Relaxed structures: Sr2N

A uniaxial stress strained Sr2N along [0001]. Positive strain is tensile. The atoms and the rest of the lattice relaxed, so that the only stress is the imposed one.

Sr2N (R-3m), relaxed in PBE (CP2K):
{"group": "R-3m", "cell": {"a": 3.878, "c": 21.062}, "sites": [["N", "3a", 0, 0, 0], ["Sr", "6c", 0, 0, 0.2678]]}

Sr2N (R-3m), -0.5% uniaxial strain along [0001], relaxed in r2SCAN (VASP):
{"group": "R-3m", "cell": {"a": 3.844, "c": 20.943}, "sites": [["N", "3a", 0, 0, 0], ["Sr", "6c", 0, 0, 0.2682]]}

Sr2N (R-3m), -0.5% uniaxial strain along [0001], relaxed in PBE (CP2K):
{"group": "R-3m", "cell": {"a": 3.88, "c": 20.961}, "sites": [["N", "3a", 0, 0, 0], ["Sr", "6c", 0, 0, 0.2676]]}

Sr2N (R-3m), +0.5% uniaxial strain along [0001], relaxed in PBEsol (VASP):
{"group": "R-3m", "cell": {"a": 3.797, "c": 20.767}, "sites": [["N", "3a", 0, 0, 0], ["Sr", "6c", 0, 0, 0.2676]]}

Sr2N (R-3m), +0.5% uniaxial strain along [0001], relaxed in r2SCAN (VASP):
{"group": "R-3m", "cell": {"a": 3.842, "c": 21.153}, "sites": [["N", "3a", 0, 0, 0], ["Sr", "6c", 0, 0, 0.2687]]}

Sr2N (R-3m), +0.5% uniaxial strain along [0001], relaxed in PBE (CP2K):
{"group": "R-3m", "cell": {"a": 3.878, "c": 21.172}, "sites": [["N", "3a", 0, 0, 0], ["Sr", "6c", 0, 0, 0.268]]}

Sr2N (R-3m), +1% uniaxial strain along [0001], relaxed in PBEsol (VASP):
{"group": "R-3m", "cell": {"a": 3.796, "c": 20.871}, "sites": [["N", "3a", 0, 0, 0], ["Sr", "6c", 0, 0, 0.2678]]}

Sr2N (R-3m), +1% uniaxial strain along [0001], relaxed in r2SCAN (VASP):
{"group": "R-3m", "cell": {"a": 3.841, "c": 21.259}, "sites": [["N", "3a", 0, 0, 0], ["Sr", "6c", 0, 0, 0.2689]]}

Sr2N (R-3m), +1% uniaxial strain along [0001], relaxed in PBE (CP2K):
{"group": "R-3m", "cell": {"a": 3.877, "c": 21.277}, "sites": [["N", "3a", 0, 0, 0], ["Sr", "6c", 0, 0, 0.2683]]}

Sr2N (R-3m), +1% uniaxial strain along [0001], other dimensions held, relaxed in PBEsol (VASP):
{"group": "R-3m", "cell": {"a": 3.798, "c": 20.871}, "sites": [["N", "3a", 0, 0, 0], ["Sr", "6c", 0, 0, 0.2679]]}

Sr2N (R-3m), +1% uniaxial strain along [0001], other dimensions held, relaxed in r2SCAN (VASP):
{"group": "R-3m", "cell": {"a": 3.843, "c": 21.259}, "sites": [["N", "3a", 0, 0, 0], ["Sr", "6c", 0, 0, 0.2689]]}

Sr2N (R-3m), +1% uniaxial strain along [0001], other dimensions held, relaxed in PBE (CP2K):
{"group": "R-3m", "cell": {"a": 3.878, "c": 21.277}, "sites": [["N", "3a", 0, 0, 0], ["Sr", "6c", 0, 0, 0.2683]]}
